Relaxed structures: MgSc2In3

In MgSc2In3, a fraction x of the Mg atoms was replaced by Ca. Every composition used one cell of 12 atoms with 2 of these sites, and the atoms and the lattice relaxed.

MgSc2In3 (P2/m), relaxed in r2SCAN (our DFT code):
{"group": "P2/m", "cell": {"a": 4.312, "b": 4.449, "c": 7.273, "beta": 107.15}, "sites": [["In", "1a", 0, 0, 0], ["In", "2n", 0.17, 0.5, 0.34], ["Mg", "1e", 0.5, 0.5, 0], ["Sc", "2m", 0.3402, 0, 0.6802]]}

MgSc2In3 (P2/m), relaxed in PBEsol (our DFT code):
{"group": "P2/m", "cell": {"a": 4.269, "b": 4.414, "c": 7.206, "beta": 107.13}, "sites": [["In", "1a", 0, 0, 0], ["In", "2n", 0.1701, 0.5, 0.3401], ["Mg", "1e", 0.5, 0.5, 0], ["Sc", "2m", 0.3397, 0, 0.6792]]}

MgSc2In3 (P2/m), relaxed in vdW-DF3-opt1 (Quantum ESPRESSO):
{"group": "P2/m", "cell": {"a": 4.264, "b": 4.413, "c": 7.225, "beta": 107.06}, "sites": [["In", "1a", 0, 0, 0], ["In", "2n", 0.1699, 0.5, 0.3398], ["Mg", "1e", 0.5, 0.5, 0], ["Sc", "2m", 0.3397, 0, 0.6792]]}

MgSc2In3 (P2/m), relaxed in r2SCAN+D3(BJ)-ATM (our DFT code):
{"group": "P2/m", "cell": {"a": 4.291, "b": 4.426, "c": 7.237, "beta": 107.15}, "sites": [["In", "1a", 0, 0, 0], ["In", "2n", 0.1697, 0.5, 0.3395], ["Mg", "1e", 0.5, 0.5, 0], ["Sc", "2m", 0.3402, 0, 0.6802]]}

MgSc2In3 (P2/m), relaxed in HSE06 (our DFT code):
{"group": "P2/m", "cell": {"a": 4.328, "b": 4.456, "c": 7.275, "beta": 107.21}, "sites": [["In", "1a", 0, 0, 0], ["In", "2n", 0.1704, 0.5, 0.3407], ["Mg", "1e", 0.5, 0.5, 0], ["Sc", "2m", 0.3402, 0, 0.6804]]}

MgSc2In3 (P2/m), relaxed in HISS (our DFT code):
{"group": "P2/m", "cell": {"a": 4.324, "b": 4.447, "c": 7.258, "beta": 107.25}, "sites": [["In", "1a", 0, 0, 0], ["In", "2n", 0.1706, 0.5, 0.3412], ["Mg", "1e", 0.5, 0.5, 0], ["Sc", "2m", 0.3403, 0, 0.6805]]}

CaMgSc4In6 (C2/m), relaxed in PBEsol (our DFT code):
{"group": "C2/m", "cell": {"a": 8.53, "b": 9.104, "c": 7.299, "beta": 106.91}, "sites": [["Ca", "2a", 0, 0, 0], ["In", "4e", 0.25, 0.25, 0], ["In", "4i", 0.1628, 0, 0.6525], ["In", "4i", 0.1633, 0.5, 0.6525], ["Mg", "2b", 0, 0.5, 0], ["Sc", "8j", 0.081, 0.2562, 0.3235]]}

CaMgSc4In6 (C2/m), relaxed in vdW-DF3-opt1 (Quantum ESPRESSO):
{"group": "C2/m", "cell": {"a": 8.511, "b": 9.098, "c": 7.323, "beta": 106.82}, "sites": [["Ca", "2a", 0, 0, 0], ["In", "4e", 0.25, 0.25, 0], ["In", "4i", 0.1626, 0, 0.6535], ["In", "4i", 0.1638, 0.5, 0.6528], ["Mg", "2b", 0, 0.5, 0], ["Sc", "8j", 0.081, 0.2563, 0.3236]]}

CaMgSc4In6 (C2/m), relaxed in r2SCAN+D3(BJ)-ATM (our DFT code):
{"group": "C2/m", "cell": {"a": 8.652, "b": 9.107, "c": 7.303, "beta": 107.2}, "sites": [["Ca", "2a", 0, 0, 0], ["In", "4e", 0.25, 0.25, 0], ["In", "4i", 0.1629, 0.5, 0.6524], ["In", "4i", 0.1631, 0, 0.6526], ["Mg", "2b", 0, 0.5, 0], ["Sc", "8j", 0.0804, 0.2567, 0.3215]]}

CaMgSc4In6 (C2/m), relaxed in HSE06 (our DFT code):
{"group": "C2/m", "cell": {"a": 8.752, "b": 9.162, "c": 7.336, "beta": 107.31}, "sites": [["Ca", "2a", 0, 0, 0], ["In", "4e", 0.25, 0.25, 0], ["In", "4i", 0.1626, 0.5, 0.6514], ["In", "4i", 0.1629, 0, 0.6516], ["Mg", "2b", 0, 0.5, 0], ["Sc", "8j", 0.0804, 0.2574, 0.3214]]}

CaMgSc4In6 (C2/m), relaxed in HISS (our DFT code):
{"group": "C2/m", "cell": {"a": 8.744, "b": 9.149, "c": 7.318, "beta": 107.34}, "sites": [["Ca", "2a", 0, 0, 0], ["In", "4e", 0.25, 0.25, 0], ["In", "4i", 0.1622, 0.5, 0.651], ["In", "4i", 0.1631, 0, 0.6513], ["Mg", "2b", 0, 0.5, 0], ["Sc", "8j", 0.0802, 0.2574, 0.3208]]}

CaSc2In3 (P2/m), relaxed in r2SCAN (our DFT code):
{"group": "P2/m", "cell": {"a": 4.273, "b": 4.711, "c": 7.539, "beta": 106.42}, "sites": [["Ca", "1e", 0.5, 0.5, 0], ["In", "1a", 0, 0, 0], ["In", "2n", 0.1771, 0.5, 0.3536], ["Sc", "2m", 0.3368, 0, 0.6734]]}

CaSc2In3 (P2/m), relaxed in PBEsol (our DFT code):
{"group": "P2/m", "cell": {"a": 4.235, "b": 4.662, "c": 7.441, "beta": 106.49}, "sites": [["Ca", "1e", 0.5, 0.5, 0], ["In", "1a", 0, 0, 0], ["In", "2n", 0.1767, 0.5, 0.3528], ["Sc", "2m", 0.3361, 0, 0.672]]}

CaSc2In3 (P2/m), relaxed in HSE06 (our DFT code):
{"group": "P2/m", "cell": {"a": 4.341, "b": 4.693, "c": 7.511, "beta": 106.69}, "sites": [["Ca", "1e", 0.5, 0.5, 0], ["In", "1a", 0, 0, 0], ["In", "2n", 0.1773, 0.5, 0.3538], ["Sc", "2m", 0.3367, 0, 0.6736]]}
